Crystal record: V3Pd12Ga (P-6m2)

The starting structure is that of Ti3Ni12Al (P-6m2), with Ti replaced by V, Ni replaced by Pd, and Al replaced by Ga.

VASP relaxed the atoms and the lattice in PBE, with PBE PAW potentials (V_pv, Ga_d, Pd), a 520 eV cutoff, Gaussian smearing of 0.1 eV and 6×6×3 k-points along the computed cell's own vectors. The spins are collinear and spin–orbit coupling is left out, so no moment has an orbital part. An atom's moment is the part within a sphere round it, so the atoms' moments needn't add up to the cell's. In a test, such moments on V to Ni lay typically 0.2 to 0.4 μB from measured ordered moments. In a test, a search of spin orders like the one below ended with antiparallel spins for three in four known antiferromagnets, and with parallel ones for seven in eight ferromagnets.

Computing times, on virtual CPUs of a shared Intel Xeon server
Method | k-points | Work | Runs | Total CPU time
PBE (VASP) | 6×6×3 | 1 cell of 16 atoms, relaxed | 6 | 98 min
A total includes any relaxation, mostly from another method's geometry, and further runs for band edges, spin states, other properties or references, whose cells and meshes can differ.

The PBE formation energy is against the pure elements, each relaxed by the same method, and has no fitted corrections. In a test on known compounds, such values lay typically 0.05 eV per atom from measured enthalpies, and over 0.18 in one case of ten. It doesn't show whether the crystal is stable against other compounds.

Net spin moment of the 16-atom cell: PBE gives 1.27 μB
Formation energy: PBE gives −0.309 eV/atom
Volume: PBE gives 14.83 Å³ per atom

In PBE the state given has antiparallel spins that don't cancel, and no gap or one of under 0.1 eV. Its spins started with sizes of 2.5 μB on V. The crystal was first relaxed from a start with parallel spins, and two other patterns of signs were then tried at that geometry. The lower lay 12 meV per atom of V below the first state, so it was relaxed in its turn and is the one given. The first had parallel spins, with a net moment of 2.58 μB for this cell. An order that wasn't tried may lie lower. The relaxation kept the symmetry of the atoms and their starting spins. Any distortions of under 0.02 Å were then averaged out.

The crystal is hexagonal (P-6m2). Its 16-atom cell in POSCAR format:
V3Pd12Ga
1.0
5.5227 0 0
-2.7613 4.7828 0
0 0 8.9803
V Ga Pd
3 1 12
Direct
0.3333 0.6667 0
0 0 0.7523
0 0 0.2477
0.6667 0.3333 0.5
0.1643 0.8357 0.5
0.1643 0.3287 0.5
0.6713 0.8357 0.5
0.8356 0.1644 0
0.8356 0.6713 0
0.3287 0.1644 0
0.0034 0.5017 0.7533
0.4983 0.5017 0.7533
0.4983 0.9966 0.7533
0.0034 0.5017 0.2467
0.4983 0.5017 0.2467
0.4983 0.9966 0.2467

Spin moments in μB, in the same order of atoms:
PBE: −1.10 1.17 1.17 0.00 −0.02 −0.02 −0.02 −0.01 −0.01 −0.01 0.00 0.00 0.00 0.00 0.00 0.00